Relaxed structures: BaGaSnSb3

Films of BaGaSnSb3 with (010) faces were cut to different thicknesses. Each has the bulk's composition, and bare surfaces. Indices refer to the conventional cell of the ordered crystal (P21/m). The in-plane lattice was held at the bulk's, and all atoms relaxed.

BaGaSnSb3 (P21/m), relaxed in PBEsol:
{"group": "P2_1/m", "cell": {"a": 9.177, "b": 4.496, "c": 9.258, "beta": 95.82}, "sites": [["Ba", "2e", 0.1939, 0.75, 0.2671], ["Ga", "2e", 0.1438, 0.25, 0.5371], ["Sb", "2e", 0.0888, 0.75, 0.6857], ["Sb", "2e", 0.2921, 0.25, 0.0131], ["Sb", "2e", 0.4446, 0.25, 0.5826], ["Sn", "2e", 0.4015, 0.75, 0.851]]}

The (010) surface of BaGaSnSb3 (P21/m), 4.5 Å film, relaxed in PBEsol:
12
Lattice="9.265 0.0008 0 -0.9333 9.1236 0 0 0 15.2492" pbc="T T F"
Sn 7.619 4.272 6.32
Sb 4.089 8.768 6.283
Ba 1.904 0.995 6.548
Ga 2.405 6.795 6.551
Sb -0.204 6.855 6.894
Sb 2.935 4.308 6.98
Sb 5.397 4.817 8.269
Sb 8.536 2.269 8.355
Ga 5.927 2.33 8.699
Ba 6.428 8.129 8.701
Sn 0.713 4.853 8.929
Sb 4.242 0.357 8.966

The (010) surface of BaGaSnSb3 (P21/m), 6.7 Å film, relaxed in PBEsol:
18
Lattice="9.265 0.0008 0 -0.9333 9.1236 0 0 0 17.4983" pbc="T T F"
Sb 1.936 5.749 5.442
Sb 8.529 5.875 6.213
Sb 5.925 0.113 6.37
Ba 3.359 2.567 6.395
Ga 2.871 7.739 6.836
Sn 7.803 3.12 6.962
Ga 5.145 1.002 8.749
Sb 0.913 2.904 8.749
Sb 5.559 3.869 8.749
Sn 0.924 5.863 8.749
Ba 6.613 7.238 8.749
Sb 1.362 9.101 8.749
Sn 7.803 3.12 10.537
Ga 2.871 7.739 10.662
Sb 5.925 0.113 11.128
Ba 3.359 2.567 11.103
Sb 8.529 5.875 11.286
Sb 1.936 5.749 12.056

The (010) surface of BaGaSnSb3 (P21/m), 9.0 Å film, relaxed in PBEsol:
24
Lattice="9.265 0.0008 0 -0.9333 9.1236 0 0 0 19.7475" pbc="T T F"
Sb -0.24 4.983 5.895
Sb 5.435 0.684 6.298
Sb 3.921 5.319 6.656
Ba 2.315 2.361 6.842
Sn 7.346 3.09 7.148
Ga 3.052 7.774 7.3
Ba 6.706 7.198 7.472
Sn 0.894 5.153 8.523
Ga 4.81 1.277 8.863
Sb 5.122 4.039 8.893
Sb 1.573 8.853 9.293
Sb -0.152 2.437 9.36
Sb 8.484 6.687 10.388
Sb 6.759 0.272 10.455
Sb 3.21 5.085 10.854
Ga 3.522 7.848 10.884
Sn 7.438 3.972 11.225
Ba 1.626 1.926 12.276
Ga 5.28 1.351 12.448
Sn 0.985 6.034 12.599
Ba 6.016 6.763 12.906
Sb 4.411 3.805 13.092
Sb 2.897 8.44 13.449
Sb 8.571 4.141 13.853
